Relaxed structures: CdSe

The outermost plane of Se on both faces of a (10-10) film of CdSe was replaced by S or Te. The film has 12 atoms in its cell. They relaxed, at the in-plane lattice that an earlier step gave it.

A (10-10) film of CdSe, about 11 Å thick, relaxed in LDA (GPAW):
12
Lattice="4.2408 0 0 0 6.9314 0 0 0 21.6073" pbc="T T F"
Se 2.12 4.257 6.27
Cd 2.12 6.579 7.169
Cd 0 3.611 7.591
Se 0 0.953 7.801
Se 0 4.415 10.102
Cd 0 0.095 10.284
Cd 2.12 3.56 11.323
Se 2.12 0.949 11.506
Se 2.12 4.419 13.806
Cd 2.12 0.145 14.016
Cd 0 3.113 14.438
Se 0 0.791 15.337

A (10-10) film of CdSe, about 11 Å thick, with S for the outermost Se, relaxed in LDA (GPAW):
12
Lattice="4.2408 0 0 0 6.9314 0 0 0 22.0673" pbc="T T F"
S 2.12 4.264 6.73
Cd 2.12 6.537 7.445
Cd 0 3.607 7.837
Se 0 0.945 7.994
Se 0 4.436 10.352
Cd 0 0.121 10.495
Cd 2.12 3.587 11.572
Se 2.12 0.971 11.715
Se 2.12 4.41 14.073
Cd 2.12 0.141 14.23
Cd 0 3.071 14.623
S 0 0.798 15.337

A (10-10) film of CdSe, about 11 Å thick, with Te for the outermost Se, relaxed in LDA (GPAW):
12
Lattice="4.2408 0 0 0 6.9314 0 0 0 22.0673" pbc="T T F"
Te 2.12 4.258 6.2
Cd 2.12 6.649 7.342
Cd 0 3.603 7.787
Se 0 0.963 8.093
Se 0 4.384 10.295
Cd 0 0.053 10.552
Cd 2.12 3.519 11.515
Se 2.12 0.918 11.772
Se 2.12 4.429 13.974
Cd 2.12 0.138 14.28
Cd 0 3.183 14.725
Te 0 0.792 15.867
